Relaxed structures: Cd2InAl3O8

Biaxial strain was applied to Cd2InAl3O8 in the (001) plane. Positive strain is tensile. Indices refer to the conventional cell of the ordered crystal (Cm). The atoms and the rest of the lattice relaxed, so that the only stress is the imposed one.

Cd2InAl3O8 (Cm), +1.5% biaxial strain in the (001) plane, relaxed in PBEsol (VASP):
{"group": "Cm", "cell": {"a": 18.275, "b": 3.249, "c": 5.505, "beta": 97.32}, "sites": [["Al", "2a", 0.0139, 0, 0.9979], ["Al", "2a", 0.1743, 0, 0.3864], ["Al", "2a", 0.1745, 0.5, 0.8952], ["Cd", "2a", 0.338, 0, 0.1226], ["Cd", "2a", 0.3391, 0.5, 0.6254], ["In", "2a", 0.0165, 0.5, 0.4998], ["O", "2a", 0.0667, 0, 0.3182], ["O", "2a", 0.067, 0.5, 0.8818], ["O", "2a", 0.1663, 0.5, 0.5535], ["O", "2a", 0.1741, 0, 0.0527], ["O", "2a", 0.277, 0, 0.4383], ["O", "2a", 0.2774, 0.5, 0.9327], ["O", "2a", 0.4566, 0, 0.1207], ["O", "2a", 0.4585, 0.5, 0.6747]]}

Cd2InAl3O8 (Cm), +3% biaxial strain in the (001) plane, relaxed in PBEsol (VASP):
{"group": "Cm", "cell": {"a": 18.546, "b": 3.297, "c": 5.428, "beta": 98.01}, "sites": [["Al", "2a", 0.0141, 0, 0.9951], ["Al", "2a", 0.1746, 0, 0.3866], ["Al", "2a", 0.1749, 0.5, 0.8947], ["Cd", "2a", 0.3382, 0, 0.1258], ["Cd", "2a", 0.339, 0.5, 0.6294], ["In", "2a", 0.0159, 0.5, 0.4967], ["O", "2a", 0.0668, 0, 0.3193], ["O", "2a", 0.0672, 0.5, 0.8812], ["O", "2a", 0.1671, 0.5, 0.5496], ["O", "2a", 0.1738, 0, 0.0482], ["O", "2a", 0.2769, 0, 0.4447], ["O", "2a", 0.2773, 0.5, 0.9408], ["O", "2a", 0.4561, 0, 0.1173], ["O", "2a", 0.4581, 0.5, 0.6707]]}

Cd2InAl3O8 (Cm), +4.5% biaxial strain in the (001) plane, relaxed in PBEsol (VASP):
{"group": "Cm", "cell": {"a": 18.817, "b": 3.345, "c": 5.355, "beta": 98.72}, "sites": [["Al", "2a", 0.3246, 0, 0.1056], ["Al", "2a", 0.325, 0.5, 0.6134], ["Al", "2a", 0.4857, 0.5, 0.0075], ["Cd", "2a", 0.1611, 0, 0.3673], ["Cd", "2a", 0.1618, 0.5, 0.8714], ["In", "2a", 0.4845, 0, 0.506], ["O", "2a", 0.0422, 0, 0.3331], ["O", "2a", 0.0446, 0.5, 0.886], ["O", "2a", 0.2228, 0, 0.0517], ["O", "2a", 0.2231, 0.5, 0.5487], ["O", "2a", 0.3264, 0.5, 0.9563], ["O", "2a", 0.3321, 0, 0.4545], ["O", "2a", 0.4327, 0, 0.1189], ["O", "2a", 0.4332, 0.5, 0.6796]]}

Cd2InAl3O8 (Cm), +4.5% biaxial strain in the (001) plane, other dimensions held, relaxed in PBEsol (VASP):
{"group": "Cm", "cell": {"a": 18.815, "b": 3.345, "c": 5.59, "beta": 96.75}, "sites": [["Al", "2a", 0.0142, 0, 0.0022], ["Al", "2a", 0.1746, 0.5, 0.8929], ["Al", "2a", 0.1748, 0, 0.3842], ["Cd", "2a", 0.337, 0, 0.1139], ["Cd", "2a", 0.3373, 0.5, 0.6198], ["In", "2a", 0.0159, 0.5, 0.5034], ["O", "2a", 0.0666, 0, 0.3215], ["O", "2a", 0.0674, 0.5, 0.8809], ["O", "2a", 0.1679, 0.5, 0.5503], ["O", "2a", 0.1741, 0, 0.0498], ["O", "2a", 0.2772, 0.5, 0.9325], ["O", "2a", 0.2774, 0, 0.4353], ["O", "2a", 0.457, 0, 0.1305], ["O", "2a", 0.4588, 0.5, 0.6828]]}
